Relaxed structures: Mg2VO4

In Mg2VO4, one Mg atom in 8 was replaced by Ti, Ge or Pt. All runs used one cell of 28 atoms, in which the atoms and the lattice relaxed.

Ti substituting for Mg in Mg2VO4 (Fd-3m), 1 in 8, spin-polarized, relaxed in PBEsol:
{"group": "P2/m", "cell": {"a": 5.903, "b": 5.907, "c": 8.341, "beta": 90.01}, "sites": [["Mg", "1b", 0, 0.5, 0], ["Mg", "1e", 0.5, 0.5, 0], ["Mg", "1g", 0.5, 0, 0.5], ["Mg", "4o", 0.2523, 0.2509, 0.7518], ["O", "2m", 0.0019, 0, 0.2601], ["O", "2m", 0.4966, 0, 0.7475], ["O", "2n", 0.0068, 0.5, 0.7524], ["O", "2n", 0.4951, 0.5, 0.7498], ["O", "4o", 0.2401, 0.2387, 0.501], ["O", "4o", 0.2493, 0.2515, 0.9992], ["Ti", "1c", 0, 0, 0.5], ["V", "2m", 0.254, 0, 0.1244], ["V", "2n", 0.2463, 0.5, 0.3712]]}

Ti substituting for Mg in Mg2VO4 (Fd-3m), 1 in 8, spin-polarized, relaxed in r2SCAN:
{"group": "P2/m", "cell": {"a": 5.94, "b": 5.96, "c": 8.269, "beta": 90.09}, "sites": [["Mg", "1a", 0, 0, 0], ["Mg", "1d", 0.5, 0, 0], ["Mg", "1f", 0, 0.5, 0.5], ["Mg", "4o", 0.2459, 0.2471, 0.7522], ["O", "2m", 0.0093, 0, 0.752], ["O", "2m", 0.4853, 0, 0.7555], ["O", "2n", 0.0043, 0.5, 0.7518], ["O", "2n", 0.4964, 0.5, 0.7439], ["O", "4o", 0.2501, 0.2474, 0.005], ["O", "4o", 0.2623, 0.2703, 0.5026], ["Ti", "1h", 0.5, 0.5, 0.5], ["V", "2m", 0.2554, 0, 0.3699], ["V", "2n", 0.2477, 0.5, 0.1224]]}

Ti substituting for Mg in Mg2VO4 (Fd-3m), 1 in 8, spin-polarized, relaxed in HSE06:
{"group": "P2/m", "cell": {"a": 5.941, "b": 5.963, "c": 8.268, "beta": 90.12}, "sites": [["Mg", "1a", 0, 0, 0], ["Mg", "1d", 0.5, 0, 0], ["Mg", "1f", 0, 0.5, 0.5], ["Mg", "4o", 0.2454, 0.2458, 0.7521], ["O", "2m", 0.0098, 0, 0.7534], ["O", "2m", 0.483, 0, 0.7576], ["O", "2n", 0.0023, 0.5, 0.7531], ["O", "2n", 0.4984, 0.5, 0.7429], ["O", "4o", 0.2502, 0.2505, 0.0068], ["O", "4o", 0.2644, 0.2732, 0.5036], ["Ti", "1h", 0.5, 0.5, 0.5], ["V", "2m", 0.2565, 0, 0.3688], ["V", "2n", 0.2479, 0.5, 0.1229]]}

Ge substituting for Mg in Mg2VO4 (Fd-3m), 1 in 8, spin-polarized, relaxed in PBEsol:
{"group": "P2/m", "cell": {"a": 5.917, "b": 5.907, "c": 8.293, "beta": 90.16}, "sites": [["Ge", "1g", 0.5, 0, 0.5], ["Mg", "1b", 0, 0.5, 0], ["Mg", "1c", 0, 0, 0.5], ["Mg", "1e", 0.5, 0.5, 0], ["Mg", "4o", 0.2472, 0.2505, 0.7515], ["O", "2m", 0.0035, 0, 0.748], ["O", "2m", 0.4964, 0, 0.7341], ["O", "2n", 0.0044, 0.5, 0.747], ["O", "2n", 0.4881, 0.5, 0.753], ["O", "4o", 0.2505, 0.252, 0.0009], ["O", "4o", 0.266, 0.2293, 0.5022], ["V", "2m", 0.2475, 0, 0.1251], ["V", "2n", 0.256, 0.5, 0.3711]]}

Ge substituting for Mg in Mg2VO4 (Fd-3m), 1 in 8, spin-polarized, relaxed in r2SCAN:
{"group": "P2/m", "cell": {"a": 5.937, "b": 5.956, "c": 8.218, "beta": 90.24}, "sites": [["Ge", "1g", 0.5, 0, 0.5], ["Mg", "1b", 0, 0.5, 0], ["Mg", "1c", 0, 0, 0.5], ["Mg", "1e", 0.5, 0.5, 0], ["Mg", "4o", 0.2467, 0.2527, 0.751], ["O", "2m", 0.005, 0, 0.7527], ["O", "2m", 0.4967, 0, 0.7379], ["O", "2n", 0.0096, 0.5, 0.7494], ["O", "2n", 0.4816, 0.5, 0.7566], ["O", "4o", 0.2505, 0.2517, 0.0063], ["O", "4o", 0.2684, 0.2218, 0.5031], ["V", "2m", 0.248, 0, 0.1241], ["V", "2n", 0.2587, 0.5, 0.3711]]}

Ge substituting for Mg in Mg2VO4 (Fd-3m), 1 in 8, spin-polarized, relaxed in HSE06:
{"group": "P2/m", "cell": {"a": 5.927, "b": 5.946, "c": 8.234, "beta": 90.27}, "sites": [["Ge", "1g", 0.5, 0, 0.5], ["Mg", "1b", 0, 0.5, 0], ["Mg", "1c", 0, 0, 0.5], ["Mg", "1e", 0.5, 0.5, 0], ["Mg", "4o", 0.2465, 0.2532, 0.7511], ["O", "2m", 0.0028, 0, 0.753], ["O", "2m", 0.4987, 0, 0.7376], ["O", "2n", 0.0092, 0.5, 0.7502], ["O", "2n", 0.4818, 0.5, 0.7579], ["O", "4o", 0.2504, 0.2491, 0.0071], ["O", "4o", 0.2694, 0.2215, 0.5039], ["V", "2m", 0.2481, 0, 0.1248], ["V", "2n", 0.2594, 0.5, 0.3708]]}

Pt substituting for Mg in Mg2VO4 (Fd-3m), 1 in 8, spin-polarized, relaxed in PBEsol (doubtful):
{"group": "P2/m", "cell": {"a": 5.847, "b": 5.924, "c": 8.553, "beta": 92.81}, "sites": [["Mg", "1b", 0, 0.5, 0], ["Mg", "1e", 0.5, 0.5, 0], ["Mg", "1g", 0.5, 0, 0.5], ["Mg", "4o", 0.2387, 0.2491, 0.7462], ["O", "2m", 0.015, 0, 0.2015], ["O", "2m", 0.4935, 0, 0.7488], ["O", "2n", 0.0001, 0.5, 0.755], ["O", "2n", 0.4921, 0.5, 0.7528], ["O", "4o", 0.2539, 0.2549, 0.4959], ["O", "4o", 0.2585, 0.254, 0.9946], ["Pt", "1c", 0, 0, 0.5], ["V", "2m", 0.2643, 0, 0.1077], ["V", "2n", 0.2656, 0.5, 0.3691]]}

Pt substituting for Mg in Mg2VO4 (Fd-3m), 1 in 8, spin-polarized, relaxed in r2SCAN (doubtful):
{"group": "P2/m", "cell": {"a": 5.872, "b": 5.905, "c": 8.633, "beta": 91.92}, "sites": [["Mg", "1b", 0, 0.5, 0], ["Mg", "1e", 0.5, 0.5, 0], ["Mg", "1g", 0.5, 0, 0.5], ["Mg", "4o", 0.246, 0.2565, 0.7448], ["O", "2m", 0.0139, 0, 0.2006], ["O", "2m", 0.4958, 0, 0.2451], ["O", "2n", 0.0081, 0.5, 0.7642], ["O", "2n", 0.4913, 0.5, 0.76], ["O", "4o", 0.251, 0.2423, 0.5063], ["O", "4o", 0.2587, 0.2479, 0.997], ["Pt", "1c", 0, 0, 0.5], ["V", "2m", 0.2606, 0, 0.1089], ["V", "2n", 0.2558, 0.5, 0.3677]]}

Pt substituting for Mg in Mg2VO4 (Fd-3m), 1 in 8, spin-polarized, relaxed in HSE06 (doubtful):
{"group": "P2/m", "cell": {"a": 5.838, "b": 5.889, "c": 8.619, "beta": 91.56}, "sites": [["Mg", "1b", 0, 0.5, 0], ["Mg", "1e", 0.5, 0.5, 0], ["Mg", "1g", 0.5, 0, 0.5], ["Mg", "4o", 0.2436, 0.244, 0.7576], ["O", "2m", 0.001, 0, 0.8057], ["O", "2m", 0.4932, 0, 0.7477], ["O", "2n", 0.0004, 0.5, 0.7519], ["O", "2n", 0.4969, 0.5, 0.2575], ["O", "4o", 0.2436, 0.2482, 0.4987], ["O", "4o", 0.2599, 0.2614, 0.9969], ["Pt", "1c", 0, 0, 0.5], ["V", "2m", 0.2609, 0, 0.111], ["V", "2n", 0.2519, 0.5, 0.373]]}
